Monoclinic Ga2In2Te5Se from first principles

This crystal was built from GaAlSe3 (Cmc21) by replacing 83.3% of the Se by Te in an ordered pattern, then replacing Al by In.

Method
The geometry is from r2SCAN+D3(BJ) (our DFT code, 500 eV cutoff) under symmetry constraints. Values from the hybrid HSE06+D3(BJ) (our DFT code) and rVV10 (our DFT code) follow a separate relaxation.

Computing times, on virtual CPUs of a shared AMD EPYC server
Method | k-points | One run
r2SCAN+D3(BJ) (our DFT code) | 6×4×6 | 3.1 min on 1 CPU
rVV10 (our DFT code) | 6×4×6 | 2 min on 1 CPU
r2SCAN+D4+SOC (our DFT code) | 6×4×6 | 1.9 min on 6 CPUs
B3PW91 (VASP) | 4×2×4 | not given
HSE06+D3(BJ) (our DFT code) | 4×3×4 | 2.1 min on 2 CPUs
One run is the wall time to compute the 10-atom cell from scratch, at fixed geometry with those k-points, plus any analysis of its bands, orbitals and charges, which differs between methods. Semilocal runs correct the energies, forces and stresses of HSE06+D3(BJ) (our DFT code) for a coarse k-mesh, and a single run's time leaves them out.

Spin-orbit coupling is left out of the properties listed below, though the crystal holds Te. HSE06+D3(BJ) (our DFT code): In tests on layered crystals, this functional made a layer's own lattice about 1% too small, and put the layers about 3% too close. The HSE06+D3(BJ) k-mesh is coarse, which can put its gap about 0.05 eV off.

Structure
data_Ga2In2Te5Se
_symmetry_space_group_name_H-M 'Cm'
_symmetry_Int_Tables_number 8
_cell_length_a 21.683
_cell_length_b 4.188
_cell_length_c 6.828
_cell_angle_alpha 90
_cell_angle_beta 90.91
_cell_angle_gamma 90
loop_
_atom_site_label
_atom_site_fract_x
_atom_site_fract_y
_atom_site_fract_z
In1 0.6598 0 0.5485
In2 0.3347 0 0.059
Ga1 0.8829 0 0.4958
Ga2 0.118 0 0.0033
Te1 0.9015 0 0.8678
Se1 0.1054 0 0.3512
Te2 0.7751 0 0.308
Te3 0.2215 0 0.8037
Te4 0.56 0 0.8452
Te5 0.4412 0 0.3502

Properties
Property | r2SCAN+D3(BJ) | HSE06+D3(BJ) | rVV10
Band gap (eV) | 0.67 | 1.05 | 0.00
Formation energy (eV/atom) | −0.422 | −0.390 | −0.279
Volume per atom (Å³) | 31.00 | 29.20 | 32.24
Bulk modulus (GPa) | n/a | n/a | 30
Harmonic-mean electron mass (m_e) | 0.122 | n/a | n/a

In r2SCAN+D3(BJ) the valence edge is mainly Te p; the conduction edge is mainly In s and Te p. rMGGAC in the program VASP has no result, as it failed a test of convergence.

Stability
At 0 K, r2SCAN+D3(BJ) finds no imaginary vibration at the zone centre.